Relaxed structures: Ge3SiO8

One point defect at a time was put into Ge3SiO8: O vacancy (site 1 of 3); Ge vacancy (site 2 of 2). The perfect cell has 36 atoms. Its lattice was held, and the atoms relaxed.

Ge3SiO8 (Immm), relaxed in PBE (VASP):
{"group": "Immm", "cell": {"a": 5.71, "b": 6.244, "c": 6.267}, "sites": [["Ge", "2a", 0, 0, 0], ["Ge", "4f", 0.2498, 0.5, 0], ["O", "4g", 0, 0.3042, 0], ["O", "4h", 0, 0.199, 0.5], ["O", "8m", 0.2374, 0.5, 0.3118], ["Si", "2b", 0, 0.5, 0.5]]}

A neutral O vacancy (site 1 of 3) in Ge3SiO8 (Immm), 36-atom cell, relaxed in PBE (VASP):
{"group": "Imm2", "cell": {"a": 6.267, "b": 17.13, "c": 6.244}, "sites": [["Ge", "2a", 0, 0, 0.9992], ["Ge", "4d", 0, 0.0784, 0.4892], ["Ge", "4d", 0, 0.2485, 0.5018], ["Ge", "4d", 0, 0.3334, 0.9995], ["Ge", "4d", 0, 0.4165, 0.5006], ["O", "2a", 0, 0, 0.7056], ["O", "2b", 0, 0.5, 0.3013], ["O", "2b", 0, 0.5, 0.698], ["O", "4d", 0, 0.164, 0.6975], ["O", "4d", 0, 0.167, 0.2988], ["O", "4d", 0, 0.3328, 0.6956], ["O", "4d", 0, 0.3336, 0.3044], ["O", "8e", 0.1874, 0.4219, 0.997], ["O", "8e", 0.1883, 0.087, 0.0094], ["O", "8e", 0.1884, 0.246, 0.9985], ["Si", "2b", 0, 0.5, 0.9985], ["Si", "4d", 0, 0.1669, 0.9995]]}

A neutral Ge vacancy (site 2 of 2) in Ge3SiO8 (Immm), 36-atom cell, spin-polarized, relaxed in PBE (VASP):
{"group": "Immm", "cell": {"a": 6.244, "b": 6.267, "c": 17.13}, "sites": [["Ge", "4i", 0, 0, 0.0829], ["Ge", "4i", 0, 0, 0.2497], ["Ge", "4i", 0, 0, 0.4176], ["Ge", "4j", 0, 0.5, 0.1666], ["O", "4e", 0.1937, 0, 0], ["O", "4f", 0.1997, 0, 0.5], ["O", "8l", 0, 0.3057, 0.4062], ["O", "8l", 0, 0.3117, 0.2531], ["O", "8l", 0, 0.3124, 0.0791], ["O", "8m", 0.1963, 0, 0.3331], ["O", "8m", 0.1988, 0, 0.1667], ["Si", "2d", 0, 0.5, 0], ["Si", "4j", 0, 0.5, 0.3354]]}
